Relaxed structures: RbKS

In RbKS, a fraction x of the S atoms was replaced by Se. Every composition used one cell of 12 atoms with 4 of these sites, and the atoms and the lattice relaxed.

RbKS (Pnma), relaxed in mBEEF (VASP):
{"group": "Pnma", "cell": {"a": 8.354, "b": 5.034, "c": 9.521}, "sites": [["K", "4c", 0.1458, 0.25, 0.4245], ["Rb", "4c", 0.0222, 0.25, 0.8231], ["S", "4c", 0.2361, 0.75, 0.6087]]}

RbKS (Pnma), relaxed in HSE12s (our DFT code):
{"group": "Pnma", "cell": {"a": 8.278, "b": 4.983, "c": 9.489}, "sites": [["K", "4c", 0.146, 0.25, 0.4255], ["Rb", "4c", 0.023, 0.25, 0.8242], ["S", "4c", 0.2366, 0.75, 0.6106]]}

Rb4K4SeS3 (Pm), relaxed in PBEsol (our DFT code):
{"group": "Pm", "cell": {"a": 8.235, "b": 4.974, "c": 9.491, "beta": 90.35}, "sites": [["K", "1a", 0.3528, 0, 0.074], ["K", "1a", 0.8582, 0, 0.4186], ["K", "1b", 0.1556, 0.5, 0.574], ["K", "1b", 0.6429, 0.5, 0.9325], ["Rb", "1a", 0.472, 0, 0.6784], ["Rb", "1a", 0.9768, 0, 0.8272], ["Rb", "1b", 0.0233, 0.5, 0.1746], ["Rb", "1b", 0.5189, 0.5, 0.3193], ["S", "1a", 0.2382, 0, 0.3871], ["S", "1a", 0.7359, 0, 0.1104], ["S", "1b", 0.2628, 0.5, 0.8915], ["Se", "1b", 0.7625, 0.5, 0.6124]]}

Rb4K4SeS3 (Pm), relaxed in r2SCAN (our DFT code):
{"group": "Pm", "cell": {"a": 8.318, "b": 5.046, "c": 9.545, "beta": 90.36}, "sites": [["K", "1a", 0.3518, 0, 0.0753], ["K", "1a", 0.8572, 0, 0.4175], ["K", "1b", 0.157, 0.5, 0.5754], ["K", "1b", 0.644, 0.5, 0.9311], ["Rb", "1a", 0.4735, 0, 0.681], ["Rb", "1a", 0.9785, 0, 0.825], ["Rb", "1b", 0.0217, 0.5, 0.1775], ["Rb", "1b", 0.5173, 0.5, 0.3162], ["S", "1a", 0.2371, 0, 0.3891], ["S", "1a", 0.7348, 0, 0.1082], ["S", "1b", 0.2637, 0.5, 0.8938], ["Se", "1b", 0.7634, 0.5, 0.61]]}

Rb4K4SeS3 (Pm), relaxed in r2SCAN+D3(BJ)-ATM (our DFT code):
{"group": "Pm", "cell": {"a": 8.226, "b": 5.015, "c": 9.485, "beta": 90.35}, "sites": [["K", "1a", 0.3506, 0, 0.0755], ["K", "1a", 0.856, 0, 0.4174], ["K", "1b", 0.1585, 0.5, 0.5754], ["K", "1b", 0.6453, 0.5, 0.9308], ["Rb", "1a", 0.4731, 0, 0.6827], ["Rb", "1a", 0.979, 0, 0.8238], ["Rb", "1b", 0.0213, 0.5, 0.179], ["Rb", "1b", 0.5172, 0.5, 0.3145], ["S", "1a", 0.2378, 0, 0.3894], ["S", "1a", 0.7354, 0, 0.1079], ["S", "1b", 0.2631, 0.5, 0.8941], ["Se", "1b", 0.7628, 0.5, 0.6096]]}

Rb2K2SeS (Pmn21), relaxed in PBEsol (our DFT code):
{"group": "Pmn2_1", "cell": {"a": 5.017, "b": 8.309, "c": 9.579}, "sites": [["K", "2a", 0, 0.387, 0.0743], ["K", "2a", 0, 0.9062, 0.4262], ["Rb", "2a", 0, 0.2695, 0.6773], ["Rb", "2a", 0, 0.7772, 0.8239], ["S", "2a", 0, 0.0113, 0.1104], ["Se", "2a", 0, 0.5138, 0.3878]]}

Rb2K2SeS (Pmn21), relaxed in mBEEF (VASP):
{"group": "Pmn2_1", "cell": {"a": 5.119, "b": 8.499, "c": 9.7}, "sites": [["K", "2a", 0, 0.386, 0.0751], ["K", "2a", 0, 0.9051, 0.4253], ["Rb", "2a", 0, 0.2689, 0.6777], ["Rb", "2a", 0, 0.7759, 0.8239], ["S", "2a", 0, 0.0122, 0.1085], ["Se", "2a", 0, 0.5149, 0.3896]]}

Rb2K2SeS (Pmn21), relaxed in r2SCAN+D3(BJ)-ATM (our DFT code):
{"group": "Pmn2_1", "cell": {"a": 5.059, "b": 8.3, "c": 9.57}, "sites": [["K", "2a", 0, 0.3892, 0.0758], ["K", "2a", 0, 0.9088, 0.4247], ["Rb", "2a", 0, 0.2672, 0.6814], ["Rb", "2a", 0, 0.7759, 0.8193], ["S", "2a", 0, 0.0117, 0.108], ["Se", "2a", 0, 0.5141, 0.3908]]}

Rb2K2SeS (Pmn21), relaxed in HSE12s (our DFT code):
{"group": "Pmn2_1", "cell": {"a": 5.074, "b": 8.433, "c": 9.674}, "sites": [["K", "2a", 0, 0.3859, 0.0745], ["K", "2a", 0, 0.9054, 0.4259], ["Rb", "2a", 0, 0.2692, 0.6766], ["Rb", "2a", 0, 0.7767, 0.825], ["S", "2a", 0, 0.0118, 0.1099], ["Se", "2a", 0, 0.5143, 0.3881]]}

Rb4K4Se3S (Pm), relaxed in PBEsol (our DFT code):
{"group": "Pm", "cell": {"a": 8.377, "b": 5.058, "c": 9.674, "beta": 90.38}, "sites": [["K", "1a", 0.1375, 0, 0.4264], ["K", "1a", 0.6518, 0, 0.0808], ["K", "1b", 0.3536, 0.5, 0.9261], ["K", "1b", 0.8474, 0.5, 0.5667], ["Rb", "1a", 0.0242, 0, 0.821], ["Rb", "1a", 0.5279, 0, 0.6725], ["Rb", "1b", 0.4797, 0.5, 0.3241], ["Rb", "1b", 0.977, 0.5, 0.1803], ["S", "1a", 0.7626, 0, 0.3898], ["Se", "1a", 0.2628, 0, 0.1146], ["Se", "1b", 0.2365, 0.5, 0.6101], ["Se", "1b", 0.739, 0.5, 0.8877]]}

Rb4K4Se3S (Pm), relaxed in r2SCAN (our DFT code):
{"group": "Pm", "cell": {"a": 8.463, "b": 5.133, "c": 9.729, "beta": 90.37}, "sites": [["K", "1a", 0.1385, 0, 0.4249], ["K", "1a", 0.6528, 0, 0.082], ["K", "1b", 0.3523, 0.5, 0.9246], ["K", "1b", 0.8463, 0.5, 0.5683], ["Rb", "1a", 0.0224, 0, 0.8184], ["Rb", "1a", 0.5262, 0, 0.6749], ["Rb", "1b", 0.4819, 0.5, 0.3214], ["Rb", "1b", 0.9786, 0.5, 0.1835], ["S", "1a", 0.7637, 0, 0.392], ["Se", "1a", 0.2638, 0, 0.1122], ["Se", "1b", 0.2355, 0.5, 0.6074], ["Se", "1b", 0.7381, 0.5, 0.8902]]}

Rb4K4Se3S (Pm), relaxed in r2SCAN+D3(BJ)-ATM (our DFT code):
{"group": "Pm", "cell": {"a": 8.367, "b": 5.102, "c": 9.661, "beta": 90.35}, "sites": [["K", "1a", 0.1396, 0, 0.4247], ["K", "1a", 0.6541, 0, 0.0821], ["K", "1b", 0.3509, 0.5, 0.9244], ["K", "1b", 0.8449, 0.5, 0.5686], ["Rb", "1a", 0.0223, 0, 0.8169], ["Rb", "1a", 0.5259, 0, 0.6765], ["Rb", "1b", 0.4825, 0.5, 0.3198], ["Rb", "1b", 0.9785, 0.5, 0.1855], ["S", "1a", 0.7632, 0, 0.3924], ["Se", "1a", 0.2633, 0, 0.1116], ["Se", "1b", 0.2361, 0.5, 0.6069], ["Se", "1b", 0.7387, 0.5, 0.8907]]}

RbKSe (Pnma), relaxed in PBEsol (our DFT code):
{"group": "Pnma", "cell": {"a": 8.446, "b": 5.1, "c": 9.768}, "sites": [["K", "4c", 0.1473, 0.25, 0.4265], ["Rb", "4c", 0.0239, 0.25, 0.8226], ["Se", "4c", 0.2377, 0.75, 0.6122]]}

RbKSe (Pnma), relaxed in r2SCAN (our DFT code):
{"group": "Pnma", "cell": {"a": 8.535, "b": 5.175, "c": 9.821}, "sites": [["K", "4c", 0.1483, 0.25, 0.4251], ["Rb", "4c", 0.0221, 0.25, 0.8201], ["Se", "4c", 0.2366, 0.75, 0.6097]]}

RbKSe (Pnma), relaxed in mBEEF (VASP):
{"group": "Pnma", "cell": {"a": 8.642, "b": 5.201, "c": 9.88}, "sites": [["K", "4c", 0.146, 0.25, 0.4256], ["Rb", "4c", 0.0231, 0.25, 0.8226], ["Se", "4c", 0.2365, 0.75, 0.6104]]}

RbKSe (Pnma), relaxed in r2SCAN+D3(BJ)-ATM (our DFT code):
{"group": "Pnma", "cell": {"a": 8.437, "b": 5.142, "c": 9.756}, "sites": [["K", "4c", 0.1496, 0.25, 0.4249], ["Rb", "4c", 0.0219, 0.25, 0.8185], ["Se", "4c", 0.2373, 0.75, 0.6093]]}

RbKSe (Pnma), relaxed in HSE12s (our DFT code):
{"group": "Pnma", "cell": {"a": 8.58, "b": 5.159, "c": 9.869}, "sites": [["K", "4c", 0.1463, 0.25, 0.4264], ["Rb", "4c", 0.0236, 0.25, 0.8236], ["Se", "4c", 0.2371, 0.75, 0.6119]]}
